Crystal record: Sr2TiFeO6 (P4/mmm)

This crystal was derived from Sr2RuFeO6 (P4/mmm; itself made from SrFeO3 by substitution) by replacing Ru by Ti.

The DFT code relaxed the cell in PBEsol, with the DFT code's soft PAW datasets, plane waves to 420 eV, Gaussian smearing of 0.1 eV. That geometry also served for the hybrid HSEsol. A copy was also relaxed with the machine-learned potential PET-OMat-S.

Computing times, on virtual CPUs of a shared Intel Xeon (Granite Rapids) server
Method | k-points | One run
PBEsol | 8×8×4 | 46 s on 1 CPU
r2SCAN | 8×8×4 | 2.6 min on 1 CPU
HSEsol | 5×5×2 | 68 s on 4 CPUs
PET-OMat-S | n/a | under 1 s on 1 CPU
One run is the wall time to compute the 10-atom cell from scratch, at fixed geometry with those k-points, plus any analysis of its bands, orbitals and charges, which differs between methods.

The density of states is a broadened average over interpolated bands, and can be 20% or more from the value at the Fermi level itself. Bulk Sr2TiFeO6 was computed with parallel spins. At its relaxed geometry under PBEsol, the lower of two antiparallel starts ends about 25 meV per magnetic atom higher, and no other order was tried.

Formation energy (eV/atom): PBEsol gives −2.673
Spin moment per atom (μB): PBEsol gives 0.33, HSEsol gives 0.40
Volume per atom (Å³): PBEsol gives 11.31, PET-OMat-S gives 12.11
Bulk modulus (GPa): PET-OMat-S gives 139
Density of states at E_F (states/eV per atom): PBEsol gives 0.18
Highest phonon at Γ (cm⁻¹): PBEsol gives 709, PET-OMat-S gives 600

It has no band gap in PBEsol, and the states at the Fermi level are mainly Fe d and O p.

A sample of this composition has been made, with a cell that fits Pm-3m (Triyono et al., 2017).

At 0 K, PBEsol finds no imaginary vibration at the zone centre, though PET-OMat-S finds a vibration that is very soft or unstable.

data_Sr2TiFeO6
_symmetry_space_group_name_H-M 'P4/mmm'
_symmetry_Int_Tables_number 123
_cell_length_a 3.86
_cell_length_b 3.86
_cell_length_c 7.587
_cell_angle_alpha 90
_cell_angle_beta 90
_cell_angle_gamma 90
loop_
_atom_site_label
_atom_site_fract_x
_atom_site_fract_y
_atom_site_fract_z
O1 0 0.5 0
O2 0.5 0.5 0.2434
O3 0 0.5 0.5
Fe1 0.5 0.5 0
Sr1 0 0 0.2421
Ti1 0.5 0.5 0.5